Relaxed structures: Ga3AsSb2

In strained Ga3AsSb2, one Sb atom in 8 (site 1 of 2) was replaced by S, Ge or Sn. All runs used one cell of 24 atoms, in which the atoms and the lattice normal to the strained plane relaxed.

Ga3AsSb2 (P3m1), under +3% of biaxial strain in the (0001) plane ({111} on the underlying cubic axes), relaxed in LDA (VASP):
{"group": "P3m1", "cell": {"a": 4.308, "c": 10.099}, "sites": [["As", "1b", "1/3", "2/3", 0.9184], ["Ga", "1a", 0, 0, 0.9855], ["Ga", "1b", "1/3", "2/3", 0.6769], ["Ga", "1c", "2/3", "1/3", 0.3316], ["Sb", "1a", 0, 0, 0.2463], ["Sb", "1c", "2/3", "1/3", 0.5912]]}

S substituting for Sb (site 1 of 2) in Ga3AsSb2 (P3m1), under +3% of biaxial strain in the (0001) plane ({111} on the underlying cubic axes), 1 in 8, relaxed in LDA (VASP):
{"group": "P3m1", "cell": {"a": 8.616, "c": 9.936}, "sites": [["As", "1c", "2/3", "1/3", 0.927], ["As", "3d", 0.1635, 0.3271, 0.9163], ["Ga", "1a", 0, 0, 0.3506], ["Ga", "1b", "1/3", "2/3", 0.9709], ["Ga", "1c", "2/3", "1/3", 0.6814], ["Ga", "3d", 0.0009, 0.5005, 0.3283], ["Ga", "3d", 0.1621, 0.3242, 0.6718], ["Ga", "3d", 0.3299, 0.165, 0.9866], ["S", "1a", 0, 0, 0.5942], ["Sb", "1b", "1/3", "2/3", 0.2387], ["Sb", "3d", 0.3289, 0.1645, 0.2522], ["Sb", "3d", 0.501, 0.002, 0.5906]]}

Ge substituting for Sb (site 1 of 2) in Ga3AsSb2 (P3m1), under +3% of biaxial strain in the (0001) plane ({111} on the underlying cubic axes), 1 in 8, relaxed in LDA (VASP):
{"group": "P3m1", "cell": {"a": 8.616, "c": 10.011}, "sites": [["As", "1c", "2/3", "1/3", 0.9188], ["As", "3d", 0.1661, 0.3323, 0.9154], ["Ga", "1a", 0, 0, 0.3489], ["Ga", "1b", "1/3", "2/3", 0.9819], ["Ga", "1c", "2/3", "1/3", 0.6739], ["Ga", "3d", 0.1562, 0.3125, 0.6705], ["Ga", "3d", 0.3318, 0.1659, 0.9857], ["Ga", "3d", 0.5007, 0.0014, 0.3321], ["Ge", "1a", 0, 0, 0.5919], ["Sb", "1b", "1/3", "2/3", 0.2459], ["Sb", "3d", 0.0039, 0.5019, 0.5936], ["Sb", "3d", 0.3291, 0.1646, 0.249]]}

Sn substituting for Sb (site 1 of 2) in Ga3AsSb2 (P3m1), under +3% of biaxial strain in the (0001) plane ({111} on the underlying cubic axes), 1 in 8, relaxed in LDA (VASP):
{"group": "P3m1", "cell": {"a": 8.616, "c": 10.129}, "sites": [["As", "1c", "2/3", "1/3", 0.9159], ["As", "3d", 0.1674, 0.3348, 0.9185], ["Ga", "1a", 0, 0, 0.3344], ["Ga", "1b", "1/3", "2/3", 0.988], ["Ga", "1c", "2/3", "1/3", 0.6748], ["Ga", "3d", 0.164, 0.3281, 0.6775], ["Ga", "3d", 0.3341, 0.1671, 0.9848], ["Ga", "3d", 0.5006, 0.0012, 0.3322], ["Sb", "1b", "1/3", "2/3", 0.2481], ["Sb", "3d", 0.0022, 0.5011, 0.5916], ["Sb", "3d", 0.3323, 0.1661, 0.2452], ["Sn", "1a", 0, 0, 0.5892]]}
